Relaxed structures: Sc4SeS3

One point defect at a time was put into Sc4SeS3: S vacancy; Sc vacancy (next to 4 S and 2 Se); Se vacancy. The perfect cell has 32 atoms. Its lattice was held, and the atoms relaxed.

Sc4SeS3 (Pm-3m), relaxed in r2SCAN (VASP):
{"group": "Pm-3m", "cell": {"a": 5.284}, "sites": [["S", "3d", 0, 0, 0.5], ["Sc", "1a", 0, 0, 0], ["Sc", "3c", 0, 0.5, 0.5], ["Se", "1b", 0.5, 0.5, 0.5]]}

Sc4SeS3 (Pm-3m), relaxed in PBEsol (VASP):
{"group": "Pm-3m", "cell": {"a": 5.219}, "sites": [["S", "3d", 0, 0, 0.5], ["Sc", "1a", 0, 0, 0], ["Sc", "3c", 0, 0.5, 0.5], ["Se", "1b", 0.5, 0.5, 0.5]]}

A neutral S vacancy in Sc4SeS3 (Pm-3m), 32-atom cell, relaxed in r2SCAN (VASP):
{"group": "I4/mmm", "cell": {"a": 10.568, "c": 10.568}, "sites": [["S", "2a", 0, 0, 0], ["S", "4c", 0, 0.5, 0], ["S", "16n", 0, 0.249, 0.251], ["Sc", "4d", 0, 0.5, 0.25], ["Sc", "4e", 0, 0, 0.2438], ["Sc", "8f", 0.25, 0.25, 0.25], ["Sc", "8i", 0, 0.2503, 0], ["Sc", "8j", 0, 0.2583, 0.5], ["Se", "8h", 0.2488, 0.2488, 0.5]]}

A neutral S vacancy in Sc4SeS3 (Pm-3m), 32-atom cell, relaxed in PBEsol (VASP):
{"group": "I4/mmm", "cell": {"a": 10.437, "c": 10.437}, "sites": [["S", "2a", 0, 0, 0], ["S", "4c", 0, 0.5, 0], ["S", "16n", 0, 0.2489, 0.2512], ["Sc", "4d", 0, 0.5, 0.25], ["Sc", "4e", 0, 0, 0.2413], ["Sc", "8f", 0.25, 0.25, 0.25], ["Sc", "8i", 0, 0.2503, 0], ["Sc", "8j", 0, 0.2608, 0.5], ["Se", "8h", 0.2486, 0.2486, 0.5]]}

A neutral Sc vacancy (next to 4 S and 2 Se) in Sc4SeS3 (Pm-3m), 32-atom cell, relaxed in r2SCAN (VASP):
{"group": "I4/mmm", "cell": {"a": 10.568, "c": 10.568}, "sites": [["S", "8f", 0.25, 0.25, 0.25], ["S", "8i", 0, 0.2529, 0], ["S", "8j", 0, 0.2495, 0.5], ["Sc", "2b", 0, 0, 0.5], ["Sc", "4c", 0, 0.5, 0], ["Sc", "8h", 0.2497, 0.2497, 0], ["Sc", "16n", 0, 0.2486, 0.2507], ["Se", "4d", 0, 0.5, 0.25], ["Se", "4e", 0, 0, 0.2392]]}

A neutral Sc vacancy (next to 4 S and 2 Se) in Sc4SeS3 (Pm-3m), 32-atom cell, relaxed in PBEsol (VASP):
{"group": "I4/mmm", "cell": {"a": 10.437, "c": 10.437}, "sites": [["S", "8f", 0.25, 0.25, 0.25], ["S", "8i", 0, 0.251, 0], ["S", "8j", 0, 0.2495, 0.5], ["Sc", "2b", 0, 0, 0.5], ["Sc", "4c", 0, 0.5, 0], ["Sc", "8h", 0.25, 0.25, 0.5], ["Sc", "16n", 0, 0.2487, 0.2511], ["Se", "4d", 0, 0.5, 0.25], ["Se", "4e", 0, 0, 0.2362]]}

A neutral Se vacancy in Sc4SeS3 (Pm-3m), 32-atom cell, relaxed in r2SCAN (VASP):
{"group": "Im-3m", "cell": {"a": 10.568}, "sites": [["S", "24h", 0, 0.2496, 0.2496], ["Sc", "8c", 0.25, 0.25, 0.25], ["Sc", "12d", 0, 0.25, 0.5], ["Sc", "12e", 0, 0, 0.2393], ["Se", "6b", 0, 0, 0.5]]}

A neutral Se vacancy in Sc4SeS3 (Pm-3m), 32-atom cell, relaxed in PBEsol (VASP):
{"group": "Im-3m", "cell": {"a": 10.437}, "sites": [["S", "24h", 0, 0.2493, 0.2493], ["Sc", "8c", 0.25, 0.25, 0.25], ["Sc", "12d", 0, 0.25, 0.5], ["Sc", "12e", 0, 0, 0.2436], ["Se", "6b", 0, 0, 0.5]]}
